Trigonal Ta2NbV3N6 from first principles

Ta2NbV3N6 was derived from NbVN2 (P3m1; itself made from NbN by substitution) by replacing 66.7% of the Nb by Ta in an ordered pattern.

The geometry is from PBEsol (Quantum ESPRESSO, 80 Ry cutoff) under symmetry constraints. Values from the machine-learned potential PET-MAD-S 1.6 follow a separate relaxation.

Computing times, on virtual CPUs of a shared server
Method | k-points | One run
PBEsol (Quantum ESPRESSO) | 6×6×5 | 2.9 min on 8 CPUs
PET-MAD-S 1.6 | n/a | under 1 s on 1 CPU
One run is the wall time to compute the 12-atom cell from scratch, at fixed geometry with those k-points, plus any analysis of its bands, orbitals and charges, which differs between methods.

The density of states is a broadened average over interpolated bands, and can be 20% or more from the value at the Fermi level itself.

{"space_group": "P31m (No. 157)", "abc_angstrom": [5.305, 5.305, 5.703], "angles": [90, 90, 120], "sites": [["N", "2b", 0.3333, 0.6667, 0.6184], ["N", "1a", 0, 0, 0.611], ["N", "3c", 0, 0.6642, 0.164], ["V", "3c", 0, 0.6658, 0.4847], ["Ta", "2b", 0.3333, 0.6667, 0.9676], ["Nb", "1a", 0, 0, 0.9609]]}

At 0 K, PET-MAD-S 1.6 finds no imaginary vibration in a supercell of 48 atoms.

Method | Formation energy (eV/atom) | Volume per atom (Å³) | Bulk modulus (GPa) | Density of states within 0.4 eV of E_F (states/eV per atom)
PBEsol | −0.963 | 11.58 | n/a | 0.53
PET-MAD-S 1.6 | −1.004 | 11.75 | 237 | n/a

It has no band gap in PBEsol. Local-orbital LDA in the program SIESTA disagrees on the formation energy, giving −1.344 eV/atom.